Relaxed structures: Y2Hf4C3N3

In Y2Hf4C3N3, a fraction x of the Y atoms was replaced by Lu. Every composition used one cell of 12 atoms with 2 of these sites, and the atoms and the lattice relaxed.

Y2Hf4C3N3 (P2/m), relaxed in r2SCAN (VASP):
{"group": "P2/m", "cell": {"a": 5.721, "b": 3.308, "c": 8.215, "beta": 90.1}, "sites": [["C", "1c", 0, 0, 0.5], ["C", "2m", 0.3349, 0, 0.1877], ["Hf", "2m", 0.3332, 0, 0.6639], ["Hf", "2n", 0.1675, 0.5, 0.339], ["N", "1h", 0.5, 0.5, 0.5], ["N", "2n", 0.1685, 0.5, 0.8109], ["Y", "1a", 0, 0, 0], ["Y", "1e", 0.5, 0.5, 0]]}

Y2Hf4C3N3 (P2/m), relaxed in PBEsol (VASP):
{"group": "P2/m", "cell": {"a": 5.685, "b": 3.285, "c": 8.155, "beta": 90.05}, "sites": [["C", "1c", 0, 0, 0.5], ["C", "2m", 0.3347, 0, 0.1867], ["Hf", "2m", 0.3332, 0, 0.6634], ["Hf", "2n", 0.1672, 0.5, 0.3389], ["N", "1h", 0.5, 0.5, 0.5], ["N", "2n", 0.1682, 0.5, 0.8118], ["Y", "1a", 0, 0, 0], ["Y", "1e", 0.5, 0.5, 0]]}

YLuHf4C3N3 (P2/m), relaxed in PBEsol (VASP):
{"group": "P2/m", "cell": {"a": 5.662, "b": 3.275, "c": 8.095, "beta": 90.17}, "sites": [["C", "1c", 0, 0, 0.5], ["C", "2m", 0.3314, 0, 0.1841], ["Hf", "2m", 0.3341, 0, 0.6645], ["Hf", "2n", 0.1659, 0.5, 0.3376], ["Lu", "1a", 0, 0, 0], ["N", "1h", 0.5, 0.5, 0.5], ["N", "2n", 0.1655, 0.5, 0.8165], ["Y", "1e", 0.5, 0.5, 0]]}

Lu2Hf4C3N3 (P2/m), relaxed in PBEsol (VASP):
{"group": "P2/m", "cell": {"a": 5.64, "b": 3.258, "c": 8.029, "beta": 90.05}, "sites": [["C", "1c", 0, 0, 0.5], ["C", "2m", 0.3347, 0, 0.179], ["Hf", "2m", 0.3336, 0, 0.666], ["Hf", "2n", 0.1672, 0.5, 0.3359], ["Lu", "1a", 0, 0, 0], ["Lu", "1e", 0.5, 0.5, 0], ["N", "1h", 0.5, 0.5, 0.5], ["N", "2n", 0.1678, 0.5, 0.8191]]}
